Computed properties of Sr2Mo4Si3GeC2 (I4mm)

Sr2Mo4Si3GeC2 was modelled from SrMo2Si2C (P4/mmm) by replacing 25% of the Si by Ge in an ordered pattern.

Method
We optimised the atoms and lattice with plane-wave r2SCAN in our DFT code, keeping the symmetry. We then ran vdW-DF-cx (VASP) on the result. For comparison we relaxed it with PBEsol (our DFT code) and the machine-learned potential MACE-MPA-0.

Computing times, on virtual CPUs of a shared Intel Xeon server
Method | k-points | One run
r2SCAN (our DFT code) | 6×6×6 | 2.6 min on 1 CPU
PBEsol (our DFT code) | 6×6×6 | 67 s on 1 CPU
vdW-DF-cx (VASP) | 6×6×6 | not given
r2SCAN+SOC (our DFT code) | 6×6×6 | 2.3 min on 2 CPUs
MACE-MPA-0 | n/a | under 1 s on 1 CPU
One run is the wall time to compute the 12-atom cell from scratch, at fixed geometry with those k-points, plus any analysis of its bands, orbitals and charges, which differs between methods.

The formation energy's elemental references include diamond-cubic C. The density of states is a broadened average over interpolated bands, and can be 20% or more from the value at the Fermi level itself.

Properties
Property | Method and value
Formation energy (eV/atom) | r2SCAN gives −0.324, PBEsol gives −0.334, MACE-MPA-0 gives −0.285
Volume per atom (Å³) | r2SCAN gives 16.71, PBEsol gives 16.33, MACE-MPA-0 gives 16.93
Bulk modulus (GPa) | PBEsol gives 152, MACE-MPA-0 gives 134
Density of states within 0.4 eV of E_F (states/eV per atom) | r2SCAN gives 0.43, PBEsol gives 0.47, vdW-DF-cx gives 0.48
Shear modulus (GPa) | PBEsol gives 99, MACE-MPA-0 gives 66
Debye temperature from elasticity (K) | PBEsol gives 517, MACE-MPA-0 gives 428

It has no band gap in r2SCAN, and the states at the Fermi level are mainly Mo d.

Stability
At 0 K, r2SCAN finds no imaginary vibration at the zone centre.

Structure
The crystal is tetragonal, I4mm (No. 107), with a = 5.961 Å, c = 11.288 Å. Its sites are C 4b (0, 1/2, 0.2484); Ge 2a (0, 0, 0.1072); Si 2a (0, 0, 0.6146), 2a (0, 0, 0.3892), 2a (0, 0, 0.8827); Sr 4b (0, 1/2, 0.0006); Mo 8c (0.251, 0.251, 0.2521).